Relaxed structures: AgCu3Ni2Sn2

Biaxial strain was applied to AgCu3Ni2Sn2 in the (001) plane. Positive strain is tensile. Indices refer to the conventional cell of the ordered crystal (Pm). The atoms and the rest of the lattice relaxed, so that the only stress is the imposed one.

AgCu3Ni2Sn2 (Pm), relaxed in r2SCAN:
{"group": "Pm", "cell": {"a": 5.374, "b": 4.343, "c": 5.498, "beta": 117.35}, "sites": [["Ag", "1b", 0.8401, 0.5, 0.1435], ["Cu", "1a", 0.1541, 0, 0.8597], ["Cu", "1a", 0.6737, 0, 0.8388], ["Cu", "1b", 0.3197, 0.5, 0.1431], ["Ni", "1a", 0.1774, 0, 0.3482], ["Ni", "1b", 0.8401, 0.5, 0.6601], ["Sn", "1a", 0.6659, 0, 0.3548], ["Sn", "1b", 0.329, 0.5, 0.6518]]}

AgCu3Ni2Sn2 (Pm), -1% biaxial strain in the (001) plane, relaxed in PBEsol:
{"group": "Pm", "cell": {"a": 5.301, "b": 4.278, "c": 5.494, "beta": 116.88}, "sites": [["Ag", "1b", 0.8379, 0.5, 0.1441], ["Cu", "1a", 0.1568, 0, 0.8596], ["Cu", "1a", 0.6736, 0, 0.8388], ["Cu", "1b", 0.3191, 0.5, 0.1422], ["Ni", "1a", 0.1751, 0, 0.3445], ["Ni", "1b", 0.8416, 0.5, 0.6639], ["Sn", "1a", 0.6672, 0, 0.3561], ["Sn", "1b", 0.3288, 0.5, 0.6508]]}

AgCu3Ni2Sn2 (Pm), +1% biaxial strain in the (001) plane, relaxed in PBEsol:
{"group": "Pm", "cell": {"a": 5.408, "b": 4.365, "c": 5.442, "beta": 118.23}, "sites": [["Ag", "1b", 0.839, 0.5, 0.1476], ["Cu", "1a", 0.1547, 0, 0.8551], ["Cu", "1a", 0.6784, 0, 0.8406], ["Cu", "1b", 0.3168, 0.5, 0.1443], ["Ni", "1a", 0.1765, 0, 0.3446], ["Ni", "1b", 0.8402, 0.5, 0.6624], ["Sn", "1a", 0.6644, 0, 0.3517], ["Sn", "1b", 0.33, 0.5, 0.6537]]}

AgCu3Ni2Sn2 (Pm), +2% biaxial strain in the (001) plane, relaxed in PBEsol:
{"group": "Pm", "cell": {"a": 5.42, "b": 4.408, "c": 5.462, "beta": 118.84}, "sites": [["Ag", "1b", 0.1489, 0.5, 0.8397], ["Cu", "1a", 0.8417, 0, 0.6807], ["Cu", "1a", 0.8533, 0, 0.1534], ["Cu", "1b", 0.1451, 0.5, 0.3157], ["Ni", "1a", 0.3449, 0, 0.1774], ["Ni", "1b", 0.6615, 0.5, 0.8394], ["Sn", "1a", 0.3497, 0, 0.6631], ["Sn", "1b", 0.655, 0.5, 0.3305]]}

AgCu3Ni2Sn2 (Pm), +2% biaxial strain in the (001) plane, relaxed in r2SCAN:
{"group": "Pm", "cell": {"a": 5.453, "b": 4.431, "c": 5.485, "beta": 118.67}, "sites": [["Ag", "1b", 0.1465, 0.5, 0.8408], ["Cu", "1a", 0.8413, 0, 0.6788], ["Cu", "1a", 0.8556, 0, 0.1519], ["Cu", "1b", 0.1445, 0.5, 0.3168], ["Ni", "1a", 0.3478, 0, 0.1792], ["Ni", "1b", 0.6592, 0.5, 0.8392], ["Sn", "1a", 0.3511, 0, 0.6633], ["Sn", "1b", 0.654, 0.5, 0.33]]}

AgCu3Ni2Sn2 (Pm), +2% biaxial strain in the (001) plane, other dimensions held, relaxed in PBEsol:
{"group": "Pm", "cell": {"a": 5.462, "b": 4.408, "c": 5.49, "beta": 118.06}, "sites": [["Ag", "1b", 0.8389, 0.5, 0.1473], ["Cu", "1a", 0.1534, 0, 0.856], ["Cu", "1a", 0.6795, 0, 0.8409], ["Cu", "1b", 0.3148, 0.5, 0.1426], ["Ni", "1a", 0.1778, 0, 0.3452], ["Ni", "1b", 0.8411, 0.5, 0.6627], ["Sn", "1a", 0.6645, 0, 0.3523], ["Sn", "1b", 0.3299, 0.5, 0.6529]]}
